Orthorhombic Rb2Ag8Te3Se3 from first principles

Rb2Ag8Te3Se3 was modelled from Cs2Ag8Te3Se3 (Pmm2; itself made from CsCu4Se3 by substitution) by replacing Cs by Rb.

Method
We optimised the atoms and lattice with plane-wave PBEsol, keeping the symmetry. For comparison we relaxed it with the machine-learned potential MACE-MPA-0.

Computing times, on virtual CPUs of a shared Intel Xeon (Granite Rapids) server
Method | k-points | One run
PBEsol | 7×3×4 | 5.5 min on 2 CPUs
r2SCAN | 7×3×4 | 4.1 min on 4 CPUs
MACE-MPA-0 | n/a | under 1 s on 1 CPU
One run is the wall time to compute the 16-atom cell from scratch, at fixed geometry with those k-points, plus any analysis of its bands, orbitals and charges, which differs between methods.

The density of states is a broadened average over interpolated bands, and can be 20% or more from the value at the Fermi level itself.

Structure
Orthorhombic, Pmm2 (No. 25), with a = 4.337 Å, b = 10.572 Å, c = 8.769 Å
Se 2h (1/2, 0.3240, 0.243), 1a (0, 0, 0.019)
Ag 2h (1/2, 0.1623, 0.009), 2g (0, 0.1846, 0.248), 2h (1/2, 0.1780, 0.486), 2g (0, 0.1479, 0.762)
Te 2h (1/2, 0.3141, 0.752), 1a (0, 0, 0.487)
Rb 1b (0, 1/2, 0.012), 1b (0, 1/2, 0.483)

Stability
At 0 K, MACE-MPA-0 finds a vibration that is very soft or unstable.

Properties
Method | Formation energy (eV/atom) | Volume per atom (Å³) | Density of states within 0.4 eV of E_F (states/eV per atom)
PBEsol | −0.273 | 25.13 | 0.35
MACE-MPA-0 | −0.332 | 27.47 | n/a

It has no band gap in PBEsol, and the states at the Fermi level are mainly Te p, Se p and Ag d.